Relaxed structures: Zr2AuCuSi4

In Zr2AuCuSi4, every Zr atom was replaced by Ti, Nb or Hf. Each began in the structure of Zr2AuCuSi4, and the atoms and the lattice relaxed within its symmetry.

Nb2AuCuSi4 (P-4m2), held on the lattice of Zr2AuCuSi4, relaxed in PBEsol:
{"group": "P-4m2", "cell": {"a": 3.726, "c": 9.14}, "sites": [["Au", "1a", 0, 0, 0], ["Cu", "1b", 0.5, 0.5, 0], ["Nb", "2g", 0, 0.5, 0.7177], ["Si", "1c", 0.5, 0.5, 0.5], ["Si", "1d", 0, 0, 0.5], ["Si", "2g", 0, 0.5, 0.1962]]}
